Computed properties of MgCd3As8 (C222)

This crystal was derived from CdAs2 (I4122) by replacing 25% of the Cd by Mg in an ordered pattern.

VASP relaxed the cell in r2SCAN, with PBE PAW potentials (Mg, As, Cd), a 450 eV cutoff, Gaussian smearing of 0.02 eV. That geometry also served for the hybrid HSE06 (VASP). A copy was also relaxed with PBEsol (VASP).

Computing times, on virtual CPUs of a shared Intel Xeon server
Method | k-points | One run
r2SCAN (VASP) | 5×3×3 | not given
PBEsol (VASP) | 5×3×3 | not given
GLLB-SC (GPAW) | 5×3×3 | 71 s on 2 CPUs
B1WC (VASP) | 3×2×2 | not given
HSE06 (VASP) | 3×2×2 | not given
One run is the wall time to compute the 12-atom cell from scratch, at fixed geometry with those k-points, plus any analysis of its bands, orbitals and charges, which differs between methods.

The thermal expansion is from quasi-harmonic theory to first order, for the perfect crystal. Against 74 measured crystals, r2SCAN's mean coefficient was typically 10% off, and one time in ten 30% or more. PBEsol's was no worse, at 9% and 21%. The phonons were computed in supercells, with k-meshes of their own. The learned potential's expansion is only a rough guide: typically 10% off PBEsol's, and at times a third or more.

The crystal is orthorhombic (C222). Its primitive cell in POSCAR format:
MgCd3As8
1.0
0 0 4.6817
-8.0257 0.0267 0
0.0267 -8.0257 0
As Mg Cd
8 1 3
Direct
0.1247 0.5629 0.7511
0.626 0.0584 0.2468
0.8753 0.7511 0.5629
0.374 0.2468 0.0584
0.626 0.9416 0.7532
0.1247 0.4371 0.2489
0.374 0.7532 0.9416
0.8753 0.2489 0.4371
0 0 0
0.5 0.5 0.5
0.255 0 0.5
0.745 0.5 0

Property | Method and value
Band gap (eV) | r2SCAN gives 0.89, HSE06 gives 1.22, PBEsol gives 0.51
Formation energy (eV/atom) | r2SCAN gives −0.220, PBEsol gives −0.103
Volume per atom (Å³) | r2SCAN gives 25.13, PBEsol gives 24.43
Mean linear thermal expansion coefficient at 300 K (10⁻⁶/K) | r2SCAN gives 8.47, PBEsol gives 7.19

In r2SCAN the gap is direct in this ordered cell; the valence edge is mainly As p; the conduction edge is mainly Cd s and As s.

At 0 K, r2SCAN finds no imaginary vibration at the zone centre.